Relaxed structures: La4Rh2Cu3Au

Biaxial strain was applied to La4Rh2Cu3Au in the (001) plane. Positive strain is tensile. Indices refer to the conventional cell of the ordered crystal (Cm). The atoms and the rest of the lattice relaxed, so that the only stress is the imposed one.

La4Rh2Cu3Au (Cm), relaxed in PBEsol (VASP):
{"group": "Cm", "cell": {"a": 10.225, "b": 4.017, "c": 11.289, "beta": 110.02}, "sites": [["Au", "2a", 0.1615, 0.5, 0.541], ["Cu", "2a", 0.0297, 0.5, 0.9017], ["Cu", "2a", 0.3127, 0, 0.4566], ["Cu", "2a", 0.4776, 0, 0.1053], ["La", "2a", 0.1934, 0, 0.1197], ["La", "2a", 0.3099, 0.5, 0.8804], ["La", "2a", 0.4932, 0.5, 0.3337], ["La", "2a", 0.4957, 0.5, 0.6558], ["Rh", "2a", 0.2095, 0.5, 0.306], ["Rh", "2a", 0.3167, 0, 0.6998]]}

La4Rh2Cu3Au (Cm), -1% biaxial strain in the (001) plane, relaxed in PBEsol (VASP):
{"group": "Cm", "cell": {"a": 10.124, "b": 3.977, "c": 11.394, "beta": 109.55}, "sites": [["Au", "2a", 0.1622, 0.5, 0.5395], ["Cu", "2a", 0.0299, 0.5, 0.902], ["Cu", "2a", 0.3134, 0, 0.4579], ["Cu", "2a", 0.4769, 0, 0.1044], ["La", "2a", 0.1931, 0, 0.1189], ["La", "2a", 0.3102, 0.5, 0.8813], ["La", "2a", 0.4924, 0.5, 0.3338], ["La", "2a", 0.4972, 0.5, 0.6567], ["Rh", "2a", 0.2079, 0.5, 0.3052], ["Rh", "2a", 0.3168, 0, 0.7004]]}

La4Rh2Cu3Au (Cm), +1% biaxial strain in the (001) plane, relaxed in PBEsol (VASP):
{"group": "Cm", "cell": {"a": 10.328, "b": 4.057, "c": 11.19, "beta": 110.54}, "sites": [["Au", "2a", 0.1604, 0.5, 0.5423], ["Cu", "2a", 0.0295, 0.5, 0.9015], ["Cu", "2a", 0.3128, 0, 0.4555], ["Cu", "2a", 0.4784, 0, 0.1061], ["La", "2a", 0.1937, 0, 0.1206], ["La", "2a", 0.3095, 0.5, 0.8795], ["La", "2a", 0.4938, 0.5, 0.655], ["La", "2a", 0.4943, 0.5, 0.3336], ["Rh", "2a", 0.2113, 0.5, 0.3068], ["Rh", "2a", 0.3162, 0, 0.6992]]}

La4Rh2Cu3Au (Cm), +2% biaxial strain in the (001) plane, relaxed in PBEsol (VASP):
{"group": "Cm", "cell": {"a": 10.43, "b": 4.097, "c": 11.095, "beta": 111.15}, "sites": [["Au", "2a", 0.1582, 0.5, 0.5437], ["Cu", "2a", 0.0291, 0.5, 0.9011], ["Cu", "2a", 0.3144, 0, 0.4542], ["Cu", "2a", 0.4794, 0, 0.1069], ["La", "2a", 0.1943, 0, 0.1215], ["La", "2a", 0.3089, 0.5, 0.8788], ["La", "2a", 0.4915, 0.5, 0.6543], ["La", "2a", 0.496, 0.5, 0.3335], ["Rh", "2a", 0.213, 0.5, 0.3078], ["Rh", "2a", 0.3152, 0, 0.6983]]}

La4Rh2Cu3Au (Cm), +2% biaxial strain in the (001) plane, other dimensions held, relaxed in PBEsol (VASP):
{"group": "Cm", "cell": {"a": 10.43, "b": 4.097, "c": 11.316, "beta": 110.39}, "sites": [["Au", "2a", 0.162, 0.5, 0.5432], ["Cu", "2a", 0.0275, 0.5, 0.9011], ["Cu", "2a", 0.3105, 0, 0.4545], ["Cu", "2a", 0.4803, 0, 0.1068], ["La", "2a", 0.194, 0, 0.123], ["La", "2a", 0.3094, 0.5, 0.8772], ["La", "2a", 0.4923, 0.5, 0.6533], ["La", "2a", 0.4956, 0.5, 0.3349], ["Rh", "2a", 0.2105, 0.5, 0.3076], ["Rh", "2a", 0.3179, 0, 0.6985]]}
